Relaxed structures: AlInGaPSb2

One point defect at a time was put into AlInGaPSb2: P vacancy; Sb-on-P antisite; Ga vacancy. The perfect cell has 24 atoms. Its lattice was held, and the atoms relaxed.

AlInGaPSb2 (P21), relaxed in LDA (VASP):
{"group": "P2_1", "cell": {"a": 5.996, "b": 5.991, "c": 9.456, "beta": 108.48}, "sites": [["Al", "2a", 0.0707, 0.5, 0.6412], ["Ga", "2a", 0.2476, 0, 0.995], ["In", "2a", 0.4232, 0.5, 0.3467], ["P", "2a", 0.2315, 0.2499, 0.5], ["Sb", "2a", 0.0743, 0.7677, 0.1691], ["Sb", "2a", 0.4054, 0.7324, 0.8309]]}

A neutral P vacancy in AlInGaPSb2 (P21), 24-atom cell, relaxed in r2SCAN (our DFT code):
23
Lattice="0.0004 -0.0072 8.5722 -0.0004 8.5722 -0.0072 -9.0647 2.1453 -2.1453" pbc="T T T"
Sb -7.435 2.143 0.042
In -3.205 8.537 0.037
Sb -1.465 2.158 0.057
Ga -9.003 4.293 0.126
Sb -1.498 6.312 0.062
Ga -8.989 8.532 0.162
Sb -7.379 6.388 0.325
In -5.63 2.274 2.276
P -4.479 8.496 2.318
Al -5.702 6.469 2.451
In -3.805 4.384 3.681
Sb -1.703 2.252 4.232
Sb -7.576 2.13 4.333
Sb -7.582 6.404 4.308
Sb -1.68 6.385 4.283
Al -3.151 8.6 4.321
P -4.595 4.167 6.306
Al -5.903 2.112 6.438
Ga -0.078 2.126 6.353
Ga -0.061 6.399 6.389
P -4.533 8.663 6.351
In -5.915 6.438 6.539
Al -2.877 4.204 7.88

A neutral P vacancy in AlInGaPSb2 (P21), 24-atom cell, relaxed in PBEsol (our DFT code):
23
Lattice="0.0003 -0.005 8.5377 -0.0003 8.5377 -0.005 -9.0275 2.1359 -2.1359" pbc="T T T"
Sb -7.403 2.14 0.045
In -3.197 8.494 0.043
Sb -1.457 2.14 0.071
Ga -8.969 4.282 0.142
Sb -1.478 6.286 0.072
Ga -8.94 8.494 0.174
Sb -7.335 6.357 0.346
In -5.586 2.286 2.249
P -4.468 8.471 2.309
Al -5.647 6.414 2.457
In -3.805 4.373 3.652
Sb -1.715 2.271 4.224
Sb -7.542 2.122 4.288
Sb -1.686 6.349 4.264
Sb -7.55 6.376 4.294
Al -3.142 8.572 4.307
Ga -0.087 2.121 6.333
P -4.58 4.157 6.252
P -4.518 8.623 6.332
Al -5.884 2.105 6.401
Ga -0.064 6.371 6.359
In -5.893 6.41 6.521
Al -2.867 4.187 7.846

A neutral Sb-on-P antisite in AlInGaPSb2 (P21), 24-atom cell, relaxed in r2SCAN (our DFT code):
24
Lattice="0.0004 -0.0072 8.5722 -0.0004 8.5722 -0.0072 -9.0647 2.1453 -2.1453" pbc="T T T"
Sb -7.569 2.083 -0.151
Al -3.144 4.253 -0.171
Sb -1.569 6.334 -0.067
Sb -1.48 2.23 0
Ga -9.009 4.289 0.002
In -3.161 8.589 -0.01
Sb -7.566 6.496 0.091
In -6.012 2 2.13
Sb -4.537 4.363 2.059
Ga -0.106 6.426 2.104
Al -5.936 6.599 2.155
P -4.512 8.497 2.234
Sb -7.572 6.434 4.197
Sb -1.489 1.989 4.276
Ga -9.047 4.248 4.275
Sb -1.512 6.563 4.334
Ga -9.031 8.615 4.313
Al -3.236 8.57 4.294
Sb -7.503 2.148 4.428
In -3.044 4.265 4.42
P -4.528 8.658 6.334
Al -5.812 2.121 6.437
In -5.914 6.433 6.426
P -4.552 4.181 6.499

A neutral Sb-on-P antisite in AlInGaPSb2 (P21), 24-atom cell, relaxed in PBEsol (our DFT code):
24
Lattice="0.0003 -0.005 8.5377 -0.0003 8.5377 -0.005 -9.0275 2.1359 -2.1359" pbc="T T T"
Sb -7.541 2.071 -0.156
Al -3.139 4.232 -0.172
Sb -1.568 6.305 -0.068
Sb -1.471 2.221 0.003
Ga -8.966 4.273 0.006
In -3.145 8.556 -0.007
Sb -7.534 6.474 0.094
In -5.995 1.99 2.119
Sb -4.52 4.342 2.057
Ga -0.114 6.398 2.095
Al -5.905 6.578 2.149
P -4.488 8.474 2.22
Sb -7.542 6.41 4.182
Sb -1.482 1.976 4.258
Ga -9.01 4.231 4.259
Sb -1.504 6.538 4.32
Al -3.229 8.534 4.28
Ga -8.991 8.584 4.301
Sb -7.467 2.143 4.415
In -3.027 4.247 4.404
P -4.508 8.617 6.32
Al -5.779 2.114 6.414
In -5.892 6.41 6.402
P -4.539 4.176 6.464

A neutral Ga vacancy in AlInGaPSb2 (P21), 24-atom cell, relaxed in r2SCAN (our DFT code):
23
Lattice="0.0004 -0.0072 8.5722 -0.0004 8.5722 -0.0072 -9.0647 2.1453 -2.1453" pbc="T T T"
Sb -1.357 2.266 -0.211
Sb -7.541 2.144 -0.118
Sb -1.531 6.309 -0.064
Al -3.233 4.21 -0.02
In -3.142 8.65 -0.01
Sb -7.529 6.427 0.115
Ga -0.081 2.138 2.145
P -4.51 4.358 2.052
Ga -0.039 6.423 2.134
In -5.956 2.149 2.225
Al -5.809 6.414 2.2
P -4.529 8.503 2.246
Sb -7.695 6.167 4.135
In -3.109 4.196 4.28
Sb -1.524 6.55 4.335
Ga -8.918 8.574 4.275
Al -3.224 8.642 4.294
Sb -7.716 2.42 4.42
Sb -1.332 2.016 4.519
In -5.945 6.408 6.34
P -4.557 8.66 6.322
Al -5.849 2.148 6.351
P -4.535 4.186 6.506

A neutral Ga vacancy in AlInGaPSb2 (P21), 24-atom cell, relaxed in PBEsol (our DFT code):
23
Lattice="0.0003 -0.005 8.5377 -0.0003 8.5377 -0.005 -9.0275 2.1359 -2.1359" pbc="T T T"
Sb -1.301 2.259 -0.271
Sb -7.518 2.147 -0.123
Sb -1.527 6.28 -0.071
Al -3.218 4.175 -0.024
In -3.123 8.636 -0.01
Sb -7.497 6.388 0.125
Ga -0.109 2.134 2.137
P -4.482 4.324 2.057
Ga -0.036 6.396 2.126
In -5.945 2.144 2.234
Al -5.773 6.386 2.216
P -4.508 8.484 2.239
Sb -7.72 6.085 4.111
In -3.076 4.161 4.269
Sb -1.513 6.527 4.329
Ga -8.854 8.536 4.262
Al -3.204 8.628 4.285
Sb -7.749 2.464 4.405
Sb -1.269 2.001 4.564
Al -5.832 2.147 6.305
In -5.933 6.385 6.293
P -4.547 8.624 6.301
P -4.519 4.178 6.469

A neutral Ga vacancy in AlInGaPSb2 (P21), 24-atom cell, relaxed in LDA (VASP):
23
Lattice="0.0003 -0.0035 8.4758 -0.0003 8.4758 -0.0035 -8.9686 2.1202 -2.1202" pbc="T T T"
Sb -1.286 2.233 -0.269
Sb -7.47 2.131 -0.114
Sb -1.515 6.241 -0.068
Al -3.193 4.143 -0.023
In -3.106 8.571 -0.008
Sb -7.449 6.343 0.116
P -4.454 4.289 2.046
Ga -0.102 2.118 2.123
Ga -0.035 6.349 2.111
In -5.907 2.128 2.218
Al -5.742 6.339 2.201
P -4.479 8.425 2.222
Sb -7.674 6.041 4.093
In -3.058 4.133 4.238
Ga -8.803 8.474 4.232
Sb -1.5 6.474 4.295
Al -3.176 8.568 4.255
Sb -7.705 2.448 4.364
Sb -1.253 1.999 4.534
Al -5.8 2.134 6.26
In -5.893 6.341 6.25
P -4.517 8.562 6.259
P -4.489 4.153 6.418
